Relaxed structures: SnMoSe4

In SnMoSe4, every Mo atom was replaced by W or Re. Each began in the structure of SnMoSe4, and the atoms and the lattice relaxed within its symmetry.

SnMoSe4 (C2/m), unstable to distortion according to a learned potential, relaxed in r2SCAN+rVV10:
{"group": "C2/m", "cell": {"a": 13.406, "b": 3.593, "c": 6.756, "beta": 118.6}, "sites": [["Mo", "2d", 0, 0.5, 0.5], ["Se", "4i", 0.1276, 0, 0.7812], ["Se", "4i", 0.1291, 0.5, 0.327], ["Sn", "2a", 0, 0, 0]]}

SnMoSe4 (C2/m), unstable to distortion according to a learned potential, relaxed in rVV10:
{"group": "C2/m", "cell": {"a": 13.26, "b": 3.671, "c": 6.977, "beta": 119.8}, "sites": [["Mo", "2d", 0, 0.5, 0.5], ["Se", "4i", 0.1318, 0, 0.7819], ["Se", "4i", 0.1345, 0.5, 0.3383], ["Sn", "2a", 0, 0, 0]]}

SnWSe4 (C2/m), unstable to distortion according to a learned potential, relaxed in rVV10:
{"group": "C2/m", "cell": {"a": 13.417, "b": 3.674, "c": 6.996, "beta": 119.11}, "sites": [["Se", "4i", 0.1295, 0, 0.7759], ["Se", "4i", 0.132, 0.5, 0.337], ["Sn", "2a", 0, 0, 0], ["W", "2d", 0, 0.5, 0.5]]}

SnReSe4 (C2/m), spin-polarized, unstable to distortion according to a learned potential, relaxed in rVV10:
{"group": "C2/m", "cell": {"a": 13.029, "b": 3.77, "c": 6.945, "beta": 120.53}, "sites": [["Re", "2d", 0, 0.5, 0.5], ["Se", "4i", 0.1287, 0, 0.774], ["Se", "4i", 0.1346, 0.5, 0.3392], ["Sn", "2a", 0, 0, 0]]}
